Relaxed structures: CuCrO2

Biaxial strain was applied to CuCrO2 in the (0001) plane. Positive strain is tensile. The atoms and the rest of the lattice relaxed, so that the only stress is the imposed one.

CuCrO2 (P63/mmc), spin-polarized, relaxed in PBEsol (VASP):
{"group": "P6_3/mmc", "cell": {"a": 2.964, "c": 11.309}, "sites": [["Cr", "2a", 0, 0, 0], ["Cu", "2c", "1/3", "2/3", 0.25], ["O", "4f", "1/3", "2/3", 0.0878]]}

CuCrO2 (P63/mmc), -1.5% biaxial strain in the (0001) plane, spin-polarized, relaxed in PBEsol (VASP):
{"group": "P6_3/mmc", "cell": {"a": 2.92, "c": 11.409}, "sites": [["Cr", "2a", 0, 0, 0], ["Cu", "2c", "1/3", "2/3", 0.25], ["O", "4f", "1/3", "2/3", 0.0889]]}

CuCrO2 (P63/mmc), -0.75% biaxial strain in the (0001) plane, spin-polarized, relaxed in PBEsol (VASP):
{"group": "P6_3/mmc", "cell": {"a": 2.942, "c": 11.358}, "sites": [["Cr", "2a", 0, 0, 0], ["Cu", "2c", "1/3", "2/3", 0.25], ["O", "4f", "1/3", "2/3", 0.0883]]}

CuCrO2 (P63/mmc), +0.75% biaxial strain in the (0001) plane, spin-polarized, relaxed in PBEsol (VASP):
{"group": "P6_3/mmc", "cell": {"a": 2.987, "c": 11.258}, "sites": [["Cr", "2a", 0, 0, 0], ["Cu", "2c", "1/3", "2/3", 0.25], ["O", "4f", "1/3", "2/3", 0.0872]]}

CuCrO2 (P63/mmc), +1.5% biaxial strain in the (0001) plane, spin-polarized, relaxed in PBEsol (VASP):
{"group": "P6_3/mmc", "cell": {"a": 3.009, "c": 11.209}, "sites": [["Cr", "2a", 0, 0, 0], ["Cu", "2c", "1/3", "2/3", 0.25], ["O", "4f", "1/3", "2/3", 0.0867]]}

CuCrO2 (P63/mmc), +1.5% biaxial strain in the (0001) plane, other dimensions held, spin-polarized, relaxed in PBEsol (VASP):
{"group": "P6_3/mmc", "cell": {"a": 3.009, "c": 11.308}, "sites": [["Cr", "2a", 0, 0, 0], ["Cu", "2c", "1/3", "2/3", 0.25], ["O", "4f", "1/3", "2/3", 0.087]]}
